Relaxed structures: Si3N4

One point defect at a time was put into Si3N4: N vacancy; Si vacancy. The perfect cell has 28 atoms. Its lattice was held, and the atoms relaxed.

Si3N4 (I-43d), relaxed in PBE (GPAW):
{"group": "I-43d", "cell": {"a": 6.508}, "sites": [["N", "16c", 0.0313, 0.0313, 0.0313], ["Si", "12b", 0, 0.25, 0.875]]}

A neutral N vacancy in Si3N4 (I-43d), 28-atom cell, spin-polarized, relaxed in PBE (GPAW):
{"group": "R3", "cell": {"a": 9.204, "c": 11.272}, "sites": [["N", "3a", 0, 0, 0.2171], ["N", "3a", 0, 0, 0.4757], ["N", "3a", 0, 0, 0.9618], ["N", "9b", 0.0214, 0.5428, 0.7601], ["N", "9b", 0.0215, 0.4796, 0.5107], ["N", "9b", 0.023, 0.5417, 0.2608], ["N", "9b", 0.0233, 0.4788, 0.0104], ["Si", "9b", 0.0388, 0.201, 0.71], ["Si", "9b", 0.0402, 0.8314, 0.9575], ["Si", "9b", 0.0413, 0.2085, 0.2074], ["Si", "9b", 0.0416, 0.8328, 0.4588]]}

A neutral Si vacancy in Si3N4 (I-43d), 28-atom cell, spin-polarized, relaxed in PBE (GPAW):
{"group": "P-4", "cell": {"a": 6.508, "c": 6.508}, "sites": [["N", "4h", 0.0217, 0.7241, 0.1018], ["N", "4h", 0.0248, 0.7582, 0.6592], ["N", "4h", 0.2175, 0.4605, 0.4105], ["N", "4h", 0.2895, 0.4606, 0.8439], ["Si", "1c", 0.5, 0.5, 0], ["Si", "2g", 0, 0.5, 0.2546], ["Si", "4h", 0.1263, 0.2486, 0.8739], ["Si", "4h", 0.2447, 0.619, 0.6289]]}
